Relaxed structures: In4P2AsSb

One point defect at a time was put into In4P2AsSb: P vacancy (site 2 of 2); Sb-on-As antisite; Sb-on-In antisite (next to 1 P and 3 Sb). The perfect cell has 32 atoms. Its lattice was held, and the atoms relaxed.

In4P2AsSb (R3m), relaxed in LDA (CP2K):
{"group": "R3m", "cell": {"a": 4.273, "c": 42.019}, "sites": [["As", "3a", 0, 0, 0.9999], ["In", "3a", 0, 0, 0.1928], ["In", "3a", 0, 0, 0.4326], ["In", "3a", 0, 0, 0.6874], ["In", "3a", 0, 0, 0.9376], ["P", "3a", 0, 0, 0.2528], ["P", "3a", 0, 0, 0.7478], ["Sb", "3a", 0, 0, 0.4991]]}

A neutral P vacancy (site 2 of 2) in In4P2AsSb (R3m), 32-atom cell, spin-polarized, relaxed in r2SCAN (VASP):
{"group": "R3m", "cell": {"a": 8.646, "c": 42.523}, "sites": [["As", "3a", 0, 0, 0.0008], ["As", "9b", 0.167, 0.3341, 0.3359], ["In", "3a", 0, 0, 0.063], ["In", "3a", 0, 0, 0.313], ["In", "3a", 0, 0, 0.5678], ["In", "3a", 0, 0, 0.7788], ["In", "9b", 0.0013, 0.5007, 0.3138], ["In", "9b", 0.0029, 0.5015, 0.0659], ["In", "9b", 0.0043, 0.5021, 0.5662], ["In", "9b", 0.0141, 0.5071, 0.8099], ["P", "3a", 0, 0, 0.2507], ["P", "9b", 0.0001, 0.5001, 0.2531], ["P", "9b", 0.0033, 0.5016, 0.7496], ["Sb", "3a", 0, 0, 0.5011], ["Sb", "9b", 0.0465, 0.5232, 0.498]]}

A neutral P vacancy (site 2 of 2) in In4P2AsSb (R3m), 32-atom cell, spin-polarized, relaxed in PBEsol (VASP):
{"group": "R3m", "cell": {"a": 8.605, "c": 42.352}, "sites": [["As", "3a", 0, 0, 0.0009], ["As", "9b", 0.1668, 0.3335, 0.3359], ["In", "3a", 0, 0, 0.0632], ["In", "3a", 0, 0, 0.3127], ["In", "3a", 0, 0, 0.5677], ["In", "3a", 0, 0, 0.7764], ["In", "9b", 0.0012, 0.5006, 0.3138], ["In", "9b", 0.0045, 0.5023, 0.0659], ["In", "9b", 0.0048, 0.5024, 0.5662], ["In", "9b", 0.017, 0.5085, 0.8105], ["P", "3a", 0, 0, 0.2503], ["P", "9b", 0.0003, 0.5001, 0.2531], ["P", "9b", 0.0038, 0.5019, 0.7501], ["Sb", "3a", 0, 0, 0.5011], ["Sb", "9b", 0.0552, 0.5276, 0.498]]}

A neutral Sb-on-As antisite in In4P2AsSb (R3m), 32-atom cell, relaxed in r2SCAN (VASP):
{"group": "R3m", "cell": {"a": 8.646, "c": 42.523}, "sites": [["As", "9b", 0.0006, 0.5003, 0.0001], ["In", "3a", 0, 0, 0.0654], ["In", "3a", 0, 0, 0.3124], ["In", "3a", 0, 0, 0.5662], ["In", "3a", 0, 0, 0.8075], ["In", "9b", 0.0127, 0.5063, 0.3115], ["In", "9b", 0.1667, 0.3334, 0.9006], ["In", "9b", 0.167, 0.3341, 0.3958], ["In", "9b", 0.1671, 0.3341, 0.141], ["P", "3a", 0, 0, 0.2522], ["P", "3a", 0, 0, 0.7475], ["P", "9b", 0.0024, 0.5012, 0.2515], ["P", "9b", 0.1678, 0.3355, 0.0813], ["Sb", "3a", 0, 0, 0.0002], ["Sb", "3a", 0, 0, 0.5006], ["Sb", "9b", 0.1668, 0.3335, 0.8342]]}

A neutral Sb-on-As antisite in In4P2AsSb (R3m), 32-atom cell, relaxed in PBEsol (VASP):
{"group": "R3m", "cell": {"a": 8.605, "c": 42.352}, "sites": [["As", "9b", 0.001, 0.5005, 0.0002], ["In", "3a", 0, 0, 0.0654], ["In", "3a", 0, 0, 0.3122], ["In", "3a", 0, 0, 0.5665], ["In", "3a", 0, 0, 0.807], ["In", "9b", 0.0002, 0.5001, 0.5675], ["In", "9b", 0.0127, 0.5064, 0.3115], ["In", "9b", 0.1669, 0.3338, 0.3959], ["In", "9b", 0.1669, 0.3338, 0.1408], ["P", "3a", 0, 0, 0.252], ["P", "3a", 0, 0, 0.7472], ["P", "9b", 0.0024, 0.5012, 0.2515], ["P", "9b", 0.1678, 0.3355, 0.0812], ["Sb", "3a", 0, 0, 0.0003], ["Sb", "3a", 0, 0, 0.5008], ["Sb", "9b", 0.0006, 0.5003, 0.501]]}

A neutral Sb-on-In antisite (next to 1 P and 3 Sb) in In4P2AsSb (R3m), 32-atom cell, relaxed in r2SCAN (VASP):
32
Lattice="8.6461 0 0 -4.323 -7.4877 0 -4.323 2.4959 -14.1744" pbc="T T T"
In -4.341 -4.974 -11.568
In -2.191 -1.25 -11.568
In 2.154 -1.249 -11.567
In -0.015 -4.989 -11.531
P -0.02 0.006 -10.943
P -6.499 -3.738 -10.771
P -2.18 -3.739 -10.776
P -4.34 0.002 -10.771
In -2.221 -3.715 -8.239
In 2.178 -3.747 -8.232
Sb 0.045 -0.031 -8.212
In 4.329 -0.021 -8.232
Sb -2.076 -6.177 -6.977
Sb 2.134 -6.229 -7.001
Sb -0.016 -2.61 -6.977
Sb 4.295 -2.485 -7.031
In 2.163 -6.246 -4.154
In 4.318 -2.498 -4.187
In -2.16 -6.238 -4.14
In -0.005 -2.506 -4.14
P 0.004 -5 -3.431
P 4.321 -4.992 -3.441
P 2.157 -1.251 -3.442
P 6.479 -1.254 -3.441
In -0.002 -4.996 -0.891
In 4.316 -4.989 -0.871
In 6.474 -1.252 -0.871
In 2.153 -1.249 -0.872
As -0.009 -7.48 -0.023
As -2.157 -3.752 -0.023
As 2.146 -3.748 -0.023
As 8.636 0.001 -0.001

A neutral Sb-on-In antisite (next to 1 P and 3 Sb) in In4P2AsSb (R3m), 32-atom cell, relaxed in PBEsol (VASP):
32
Lattice="8.6053 0 0 -4.3026 -7.4524 0 -4.3026 2.4841 -14.1173" pbc="T T T"
In -4.369 -4.96 -11.511
In -0.044 -4.948 -11.487
In -2.197 -1.197 -11.511
In 2.109 -1.223 -11.481
P -2.222 -3.691 -10.799
P 2.101 -3.713 -10.727
P -0.042 0.019 -10.727
P 4.261 0.028 -10.727
In -2.489 -3.536 -8.304
In 2.097 -3.853 -8.201
In 4.381 0.103 -8.201
Sb 0.36 -0.213 -8.102
Sb 4.042 -2.339 -6.985
Sb -1.91 1.097 -7.039
Sb -1.929 -5.896 -6.947
Sb -0.166 -2.843 -6.947
In 2.2 -6.244 -4.181
In 4.311 -2.494 -4.165
In -2.115 -6.199 -4.136
In 0.004 -2.529 -4.136
P 2.148 -1.246 -3.462
P 0.056 -5.006 -3.405
P 4.328 -4.972 -3.436
P 6.465 -1.27 -3.436
In 0.026 -4.989 -0.858
In 4.307 -4.953 -0.874
In 6.438 -1.261 -0.874
In 2.112 -1.225 -0.901
As 4.269 -7.438 -0.007
As -2.133 -3.742 0.001
As 2.156 -3.701 -0.019
As 4.279 -0.024 -0.019

A neutral Sb-on-In antisite (next to 1 P and 3 Sb) in In4P2AsSb (R3m), 32-atom cell, relaxed in LDA (CP2K):
32
Lattice="8.5457 0 0 -4.2728 -7.4008 0 -4.2728 2.4669 -14.0063" pbc="T T T"
In -4.336 -4.917 -11.42
In -0.04 -4.916 -11.398
In -2.187 -1.196 -11.42
In 2.093 -1.214 -11.397
P -2.198 -3.67 -10.705
P -0.047 0.022 -10.665
P 2.088 -3.684 -10.642
P 4.23 0.025 -10.642
In -2.415 -3.545 -8.218
In 2.099 -3.804 -8.131
In 4.34 0.076 -8.131
Sb 0.308 -0.183 -8.043
Sb -1.939 1.114 -6.982
Sb -1.934 -5.904 -6.891
Sb -0.131 -2.782 -6.891
Sb 4.065 -2.353 -6.938
In 2.179 -6.197 -4.151
In -2.106 -6.155 -4.1
In 0 -2.507 -4.1
In 4.277 -2.475 -4.139
P 0.05 -4.968 -3.381
P 4.292 -4.936 -3.41
P 6.416 -1.257 -3.41
P 2.132 -1.237 -3.433
In 0.022 -4.952 -0.853
In 4.274 -4.921 -0.865
In 2.102 -1.219 -0.889
In 6.394 -1.249 -0.865
As 4.243 -7.389 -0.008
As -2.121 -3.715 -0.004
As 2.138 -3.679 -0.018
As 4.25 -0.02 -0.018
